GeMn2F6 (P-31m)

GeMn2F6 was built from PbCo2F6 (P-31m) by replacing Co by Mn, then replacing Pb by Ge.

How was it computed?
Structure relaxed by HSE06 in the program VASP. Relaxed separately: r2SCAN (VASP), the machine-learned potential MACE-MPA-0 and PBEsol (VASP).

Computing times, on virtual CPUs of a shared Intel Xeon server
Method | k-points | One run
HSE06 (VASP) | 3×3×3 | not given
PBEsol (VASP) | 5×5×5 | not given
r2SCAN (VASP) | 5×5×5 | not given
HLE17 (VASP) | 5×5×5 | not given
MACE-MPA-0 | n/a | under 1 s on 1 CPU
PBEsol+DMFT (w2dynamics) | 8×8×8 | 8.4 min on 8 CPUs
One run is the wall time to compute the 9-atom cell from scratch, at fixed geometry with those k-points, plus any analysis of its bands, orbitals and charges, which differs between methods. Semilocal runs correct the energies, forces and stresses of HSE06 (VASP) for a coarse k-mesh, and a single run's time leaves them out. DMFT's k-points and times are for primitive cells, which can have fewer atoms, and one run covers its bands and all the iterations of its loop.

The formation energy's elemental references include antiferromagnetic fcc Mn. The HSE06 k-mesh is coarse, which can put its gap about 0.1 eV off. The spins were started parallel, and another order may lie lower.

Where are the atoms?
The crystal is trigonal, P-31m (No. 162), with a = 5.535 Å, c = 4.745 Å. Its sites are F 6k (0, 0.3413, 0.268); Mn 2d (1/3, 2/3, 1/2); Ge 1a (0, 0, 0). Mn has 6 F at 2.13 Å; Ge has 6 F at 2.28 Å.

What is known of its stability?
At 0 K, MACE-MPA-0 finds it unstable, with imaginary vibration at the zone centre (down to 131i cm⁻¹).

What does the calculation predict?
Property | Method and value
Band gap (eV) | HSE06 gives 4.36, r2SCAN gives 2.84, PBEsol gives 2.14
Formation energy (eV/atom) | HSE06 gives −2.571, r2SCAN gives −2.585, PBEsol gives −2.147
Spin moment per atom (μB) | HSE06 gives 1.11, r2SCAN gives 1.11, PBEsol gives 1.11
Volume per atom (Å³) | HSE06 gives 13.99, r2SCAN gives 13.65, MACE-MPA-0 gives 14.92, PBEsol gives 13.59
Bulk modulus (GPa) | MACE-MPA-0 gives 77
Harmonic-mean electron mass (m_e) | r2SCAN gives 0.764
Harmonic-mean hole mass (m_e) | r2SCAN gives 3.29

In HSE06 the valence edge is mainly Mn d and F p. Dynamical mean-field theory (PBEsol+DMFT in w2dynamics; U = 6.8 eV and J = 0.76 eV on Mn d; a static U of 12 eV on F p) describes the paramagnet at 600 K. Such results depend on U and J, and a gap is typically 0.6 eV off. The paramagnet is an insulator, whose gap is set by a wide band with few states. It has a gap of about 5.5 eV and unscreened d moments of up to 4.9 μB.